Computed properties of RuCo3NiAg3 (P1)

This crystal was built from RuCo4Ag3 (Cm; itself made from Co by substitution) by replacing 25% of the Co by Ni in an ordered pattern.

Structure relaxed by PBEsol in a DFT program. Also run on that structure: the hybrid HSE06. Relaxed separately: the machine-learned potential PET-OMat-S.

Computing times, on virtual CPUs of a shared AMD EPYC server
Method | k-points | One run
PBEsol | 7×7×4 | 3.1 min on 6 CPUs
r2SCAN | 7×7×4 | 2.2 min on 8 CPUs
HSE06 | 7×7×4 | 17 min on 16 CPUs
PET-OMat-S | n/a | under 1 s on 1 CPU
One run is the wall time to compute the 16-atom cell from scratch, at fixed geometry with those k-points, plus any analysis of its bands, orbitals and charges, which differs between methods.

HSE06 tends to make a metal's bands too wide and its moments too large, so a GGA is often nearer to measurement. The spins were started parallel, and another order may lie lower.

The crystal is triclinic, P1 (No. 1), with a = 4.843 Å, b = 5.232 Å, c = 8.958 Å, α = 81.6°, β = 75.9°, γ = 74.4°. Its sites are Co (0.963, 0.067, 0.767), (0.960, 0.568, 0.767), (0.535, 0.936, 0.731), (0.536, 0.432, 0.730), (0.284, 0.785, 0.573), (0.225, 0.217, 0.913); Ni (0.279, 0.288, 0.568), (0.226, 0.713, 0.920); Ru (0.452, 0.559, 0.326), (0.453, 0.052, 0.326); Ag (0.849, 0.169, 0.476), (0.852, 0.668, 0.475), (0.049, 0.441, 0.186), (0.048, 0.942, 0.184), (0.644, 0.332, 0.030), (0.646, 0.832, 0.027).

At 0 K, PET-OMat-S finds no imaginary vibration in a supercell of 64 atoms. In PBEsol it is unstable against its elements.

Formation energy (eV/atom): PBEsol gives 0.334, PET-OMat-S gives 0.324
Spin moment per atom (μB): PBEsol gives 0.75, HSE06 gives 1.09
Volume per atom (Å³): PBEsol gives 13.20, PET-OMat-S gives 13.88
Bulk modulus (GPa): PET-OMat-S gives 139

It has no band gap in PBEsol, and the states at the Fermi level are mainly Co d and Ru d. It has none in HSE06 either.